Relaxed structures: HfZrAl

The amount of W in HfZrAl was varied, by putting it in place of one Zr atom in cells of 24 and 12 atoms. In each cell the atoms and the lattice relaxed.

W substituting for Zr in HfZrAl (Ima2), 12.5% W, relaxed in LDA (Quantum ESPRESSO):
24
Lattice="-5.2227 -6.607 -0.0367 -5.2227 6.607 0.0367 5.2227 -0.0366 -6.6047" pbc="T T T"
W -1.306 -4.402 -6.034
Zr -3.907 -2.336 -5.969
Zr 1.296 -2.336 -5.969
Zr -1.306 2.283 -5.926
Al -5.249 0.034 -4.984
Al 2.638 0.034 -4.984
Al -2.612 -0.032 -4.937
Al 0.001 -0.032 -4.937
Hf -1.306 -2.442 -4.086
Hf -3.9 -4.329 -3.979
Hf -3.934 2.278 -3.942
Hf -1.306 4.282 -3.922
Zr -3.962 -1.012 -2.652
Zr -6.528 1.009 -2.659
Zr -1.306 0.995 -2.621
Zr -3.872 5.595 -2.615
Al -2.611 -3.289 -1.678
Al -5.249 -3.343 -1.605
Al -5.223 3.318 -1.641
Al -2.585 3.264 -1.568
Hf -3.936 -5.602 -0.671
Hf -6.528 -1.015 -0.637
Hf -1.306 -0.975 -0.644
Hf -3.898 1.005 -0.634

W substituting for Zr in HfZrAl (Ima2), 25% W, relaxed in LDA (Quantum ESPRESSO):
12
Lattice="5.208 0 0 0 -6.5524 -0.0699 0 -0.0698 -6.5454" pbc="T T T"
W 3.906 -4.387 -5.996
Zr 1.302 -2.34 -5.934
Al 2.627 -6.547 -4.991
Al 5.185 -6.547 -4.991
Hf 1.302 -4.323 -3.957
Hf 3.906 -2.427 -4.044
Zr 3.906 -5.554 -2.681
Zr 1.302 -1.019 -2.636
Al 2.629 -3.301 -1.614
Al 5.183 -3.301 -1.614
Hf 1.302 -5.548 -0.685
Hf 3.906 -0.99 -0.621
